Mg3Y3IrPt2 (P-62m)

The starting structure is a calculated one from the Open Quantum Materials Database.

Our DFT code relaxed the cell in r2SCAN, with our DFT code's soft PAW datasets, plane waves to 500 eV, Gaussian smearing of 0.1 eV. That geometry also served for the hybrid HSE06 (our DFT code). A copy was also relaxed with PBEsol (our DFT code).

Computing times, on virtual CPUs of a shared AMD EPYC server
Method | k-points | One run
r2SCAN (our DFT code) | 5×5×8 | 52 s on 1 CPU
r2SCAN (VASP) | 5×5×8 | not given
PBEsol (our DFT code) | 5×5×8 | 25 s on 1 CPU
r2SCAN+D3(BJ) (our DFT code) | 5×5×8 | 32 s on 1 CPU
HSE06 (our DFT code) | 5×5×8 | 66 s on 6 CPUs
HISS (our DFT code) | 5×5×8 | 63 s on 6 CPUs
One run is the wall time to compute the 9-atom cell from scratch, at fixed geometry with those k-points, plus any analysis of its bands, orbitals and charges, which differs between methods.

HSE06 tends to make a metal's bands too wide and its moments too large, so a GGA is often nearer to measurement. The density of states is a broadened average over interpolated bands, and can be 20% or more from the value at the Fermi level itself.

The crystal is hexagonal (P-62m). Its primitive cell in JSON:
{"lattice_angstrom": [[7.3167, 0.0, 0.0], [-3.6584, 6.3365, 0.0], [0.0, 0.0, 4.0835]], "species": ["Mg", "Mg", "Mg", "Y", "Y", "Y", "Ir", "Pt", "Pt"], "fractional": [[0.7577, 0.0, 0.5], [0.2423, 0.2423, 0.5], [0.0, 0.7577, 0.5], [0.4055, 0.0, 0.0], [0.5945, 0.5945, 0.0], [0.0, 0.4055, 0.0], [0.0, 0.0, 0.0], [0.3333, 0.6667, 0.5], [0.6667, 0.3333, 0.5]]}

Property | Method and value
Formation energy (eV/atom) | r2SCAN gives −0.918, PBEsol gives −0.814
Volume per atom (Å³) | r2SCAN gives 21.04, PBEsol gives 20.55
Bulk modulus (GPa) | PBEsol gives 94
Density of states at E_F (states/eV per atom) | r2SCAN gives 0.62, HSE06 gives 0.54, PBEsol gives 0.64
Shear modulus (GPa) | PBEsol gives 32
Debye temperature from elasticity (K) | PBEsol gives 239

It has no band gap in r2SCAN. It has none in HSE06 or HISS either.

At 0 K, PBEsol finds no imaginary vibration at the zone centre.